Relaxed structures: Pd2AuTl

Hydrostatic pressure was applied to Pd2AuTl. The atoms and the lattice relaxed at each pressure.

Pd2AuTl (P42/mmc), at 2 GPa, relaxed in r2SCAN (VASP):
{"group": "P4_2/mmc", "cell": {"a": 6.716, "c": 6.102}, "sites": [["Au", "2a", 0, 0, 0], ["Au", "2c", 0, 0.5, 0], ["Pd", "8n", 0.2486, 0.2486, 0.25], ["Tl", "2b", 0.5, 0.5, 0], ["Tl", "2d", 0, 0.5, 0.5]]}

Pd2AuTl (P42/mmc), at 2 GPa, relaxed in PBEsol (GPAW):
{"group": "P4_2/mmc", "cell": {"a": 6.655, "c": 6.043}, "sites": [["Au", "2a", 0, 0, 0], ["Au", "2c", 0, 0.5, 0], ["Pd", "8n", 0.2496, 0.2496, 0.25], ["Tl", "2b", 0.5, 0.5, 0], ["Tl", "2d", 0, 0.5, 0.5]]}

Pd2AuTl (P42/mmc), at 4 GPa, relaxed in r2SCAN (VASP):
{"group": "P4_2/mmc", "cell": {"a": 6.682, "c": 6.083}, "sites": [["Au", "2a", 0, 0, 0], ["Au", "2c", 0, 0.5, 0], ["Pd", "8n", 0.2488, 0.2488, 0.25], ["Tl", "2b", 0.5, 0.5, 0], ["Tl", "2d", 0, 0.5, 0.5]]}

Pd2AuTl (P42/mmc), at 4 GPa, relaxed in PBEsol (GPAW):
{"group": "P4_2/mmc", "cell": {"a": 6.626, "c": 6.025}, "sites": [["Au", "2a", 0, 0, 0], ["Au", "2c", 0, 0.5, 0], ["Pd", "8n", 0.2496, 0.2496, 0.25], ["Tl", "2b", 0.5, 0.5, 0], ["Tl", "2d", 0, 0.5, 0.5]]}

Pd2AuTl (P42/mmc), at 6 GPa, relaxed in r2SCAN (VASP):
{"group": "P4_2/mmc", "cell": {"a": 6.652, "c": 6.064}, "sites": [["Au", "2a", 0, 0, 0], ["Au", "2c", 0, 0.5, 0], ["Pd", "8n", 0.2489, 0.2489, 0.25], ["Tl", "2b", 0.5, 0.5, 0], ["Tl", "2d", 0, 0.5, 0.5]]}

Pd2AuTl (P42/mmc), at 6 GPa, relaxed in PBEsol (GPAW):
{"group": "P4_2/mmc", "cell": {"a": 6.598, "c": 6.009}, "sites": [["Au", "2a", 0, 0, 0], ["Au", "2c", 0, 0.5, 0], ["Pd", "8n", 0.2497, 0.2497, 0.25], ["Tl", "2b", 0.5, 0.5, 0], ["Tl", "2d", 0, 0.5, 0.5]]}
